Relaxed structures: Nb2V4N3

In Nb2V4N3, every Nb atom was replaced by Cr or Mo. Each began in the structure of Nb2V4N3, and the atoms and the lattice relaxed within its symmetry.

Nb2V4N3 (C2), relaxed in PBEsol (our DFT code):
{"group": "C2", "cell": {"a": 4.982, "b": 8.684, "c": 4.674, "beta": 92.17}, "sites": [["N", "2a", 0, 0.9886, 0], ["N", "2b", 0, 0.3403, 0.5], ["N", "2b", 0, 0.669, 0.5], ["Nb", "4c", 0.1755, 0.1669, 0.7599], ["V", "4c", 0.1669, 0.4987, 0.7462], ["V", "4c", 0.1696, 0.8355, 0.7477]]}

Nb2V4N3 (C2), relaxed in LDA (VASP):
{"group": "C2", "cell": {"a": 4.967, "b": 8.661, "c": 4.661, "beta": 92.49}, "sites": [["N", "2a", 0, 0.9866, 0], ["N", "2b", 0, 0.3413, 0.5], ["N", "2b", 0, 0.669, 0.5], ["Nb", "4c", 0.1761, 0.1669, 0.7619], ["V", "4c", 0.1672, 0.4991, 0.7456], ["V", "4c", 0.1704, 0.8355, 0.7467]]}

V4Cr2N3 (C2), relaxed in r2SCAN (our DFT code):
{"group": "C2", "cell": {"a": 4.831, "b": 8.353, "c": 4.474, "beta": 90.35}, "sites": [["Cr", "4c", 0.1614, 0.8342, 0.2471], ["N", "2a", 0, 0.9973, 0], ["N", "2b", 0, 0.3325, 0.5], ["N", "2b", 0, 0.6684, 0.5], ["V", "4c", 0.167, 0.4976, 0.2477], ["V", "4c", 0.1698, 0.1691, 0.2448]]}

V4Mo2N3 (C2), relaxed in LDA (VASP):
{"group": "C2", "cell": {"a": 4.923, "b": 8.517, "c": 4.569, "beta": 91.21}, "sites": [["Mo", "4c", 0.1665, 0.1643, 0.7544], ["N", "2a", 0, 0.9907, 0], ["N", "2b", 0, 0.34, 0.5], ["N", "2b", 0, 0.6686, 0.5], ["V", "4c", 0.1696, 0.8346, 0.7493], ["V", "4c", 0.1698, 0.5015, 0.7479]]}

V4Mo2N3 (C2), relaxed in r2SCAN (our DFT code):
{"group": "C2", "cell": {"a": 4.973, "b": 8.591, "c": 4.629, "beta": 91.27}, "sites": [["Mo", "4c", 0.1654, 0.1636, 0.7547], ["N", "2a", 0, 0.9898, 0], ["N", "2b", 0, 0.3408, 0.5], ["N", "2b", 0, 0.6689, 0.5], ["V", "4c", 0.169, 0.5019, 0.7491], ["V", "4c", 0.1696, 0.8348, 0.7495]]}

V4Mo2N3 (C2), relaxed in HSE06 (our DFT code):
{"group": "C2", "cell": {"a": 4.932, "b": 8.498, "c": 4.612, "beta": 91.28}, "sites": [["Mo", "4c", 0.1646, 0.1627, 0.7535], ["N", "2a", 0, 0.9896, 0], ["N", "2b", 0, 0.341, 0.5], ["N", "2b", 0, 0.6685, 0.5], ["V", "4c", 0.1685, 0.502, 0.7501], ["V", "4c", 0.1688, 0.8357, 0.7474]]}

V4Cr2N3 (C2), held on the lattice of Nb2V4N3, spin-polarized, relaxed in PBEsol (our DFT code):
{"group": "C2", "cell": {"a": 4.982, "b": 8.684, "c": 4.673, "beta": 92.17}, "sites": [["Cr", "4c", 0.1613, 0.1632, 0.7499], ["N", "2a", 0, 0.0022, 0], ["N", "2b", 0, 0.3302, 0.5], ["N", "2b", 0, 0.6672, 0.5], ["V", "4c", 0.1705, 0.5029, 0.7439], ["V", "4c", 0.1708, 0.8341, 0.7456]]}

V4Cr2N3 (C2), held on the lattice of Nb2V4N3, spin-polarized, relaxed in r2SCAN (our DFT code) (doubtful):
{"group": "C2", "cell": {"a": 5.009, "b": 8.74, "c": 4.703, "beta": 92.15}, "sites": [["Cr", "4c", 0.1648, 0.1671, 0.7599], ["N", "2a", 0, 0.0011, 0], ["N", "2b", 0, 0.3346, 0.5], ["N", "2b", 0, 0.6637, 0.5], ["V", "4c", 0.1617, 0.5003, 0.7515], ["V", "4c", 0.1676, 0.833, 0.7488]]}
